Relaxed structures: Mo3Pt

In Mo3Pt, one Mo atom in 24 was replaced by V, Nb or W. All runs used one cell of 32 atoms, in which the atoms and the lattice relaxed.

V substituting for Mo in Mo3Pt (Pm-3n), 1 in 24, relaxed in r2SCAN:
{"group": "I-4m2", "cell": {"a": 9.967, "c": 9.937}, "sites": [["Mo", "2a", 0, 0, 0], ["Mo", "2b", 0, 0, 0.5], ["Mo", "2c", 0, 0.5, 0.25], ["Mo", "4e", 0, 0, 0.2495], ["Mo", "4f", 0, 0.5, 0.503], ["Mo", "16j", 0.1248, 0.2457, 0.1243], ["Mo", "16j", 0.1249, 0.2454, 0.6247], ["Pt", "8i", 0, 0.2548, 0.3753], ["Pt", "8i", 0, 0.2586, 0.8714], ["V", "2d", 0, 0.5, 0.75]]}

V substituting for Mo in Mo3Pt (Pm-3n), 1 in 24, relaxed in PBEsol:
{"group": "I-4m2", "cell": {"a": 9.906, "c": 9.883}, "sites": [["Mo", "2a", 0, 0, 0], ["Mo", "2b", 0, 0, 0.5], ["Mo", "2c", 0, 0.5, 0.25], ["Mo", "4e", 0, 0, 0.2498], ["Mo", "4f", 0, 0.5, 0.5033], ["Mo", "16j", 0.1248, 0.2474, 0.1244], ["Mo", "16j", 0.1249, 0.2472, 0.6249], ["Pt", "8i", 0, 0.2528, 0.3754], ["Pt", "8i", 0, 0.2559, 0.8719], ["V", "2d", 0, 0.5, 0.75]]}

Nb substituting for Mo in Mo3Pt (Pm-3n), 1 in 24, relaxed in r2SCAN:
{"group": "I-4m2", "cell": {"a": 9.986, "c": 9.987}, "sites": [["Mo", "2a", 0, 0, 0], ["Mo", "2b", 0, 0, 0.5], ["Mo", "2c", 0, 0.5, 0.25], ["Mo", "4e", 0, 0, 0.2493], ["Mo", "4f", 0, 0.5, 0.0028], ["Mo", "16j", 0.1248, 0.2446, 0.6235], ["Mo", "16j", 0.1251, 0.2463, 0.1248], ["Nb", "2d", 0, 0.5, 0.75], ["Pt", "8i", 0, 0.2545, 0.3743], ["Pt", "8i", 0, 0.2546, 0.8745]]}

Nb substituting for Mo in Mo3Pt (Pm-3n), 1 in 24, relaxed in PBEsol:
{"group": "I-4m2", "cell": {"a": 9.926, "c": 9.928}, "sites": [["Mo", "2a", 0, 0, 0], ["Mo", "2b", 0, 0, 0.5], ["Mo", "2c", 0, 0.5, 0.25], ["Mo", "4e", 0, 0, 0.2496], ["Mo", "4f", 0, 0.5, 0.0023], ["Mo", "16j", 0.1249, 0.2461, 0.6237], ["Mo", "16j", 0.1251, 0.2479, 0.1248], ["Nb", "2d", 0, 0.5, 0.75], ["Pt", "8i", 0, 0.2526, 0.8749], ["Pt", "8i", 0, 0.2526, 0.3744]]}

W substituting for Mo in Mo3Pt (Pm-3n), 1 in 24, relaxed in r2SCAN:
{"group": "I-4m2", "cell": {"a": 9.965, "c": 9.982}, "sites": [["Mo", "2a", 0, 0, 0], ["Mo", "2b", 0, 0, 0.5], ["Mo", "2c", 0, 0.5, 0.25], ["Mo", "4e", 0, 0, 0.2497], ["Mo", "4f", 0, 0.5, 0.0018], ["Mo", "16j", 0.1247, 0.2489, 0.6249], ["Mo", "16j", 0.125, 0.2487, 0.125], ["Pt", "8i", 0, 0.251, 0.3749], ["Pt", "8i", 0, 0.2519, 0.8749], ["W", "2d", 0, 0.5, 0.75]]}

W substituting for Mo in Mo3Pt (Pm-3n), 1 in 24, relaxed in PBEsol:
{"group": "I-4m2", "cell": {"a": 9.91, "c": 9.924}, "sites": [["Mo", "2a", 0, 0, 0], ["Mo", "2b", 0, 0, 0.5], ["Mo", "2c", 0, 0.5, 0.25], ["Mo", "4e", 0, 0, 0.2498], ["Mo", "4f", 0, 0.5, 0.0018], ["Mo", "16j", 0.1248, 0.2496, 0.6249], ["Mo", "16j", 0.1251, 0.2495, 0.125], ["Pt", "8i", 0, 0.2502, 0.3748], ["Pt", "8i", 0, 0.2509, 0.8751], ["W", "2d", 0, 0.5, 0.75]]}
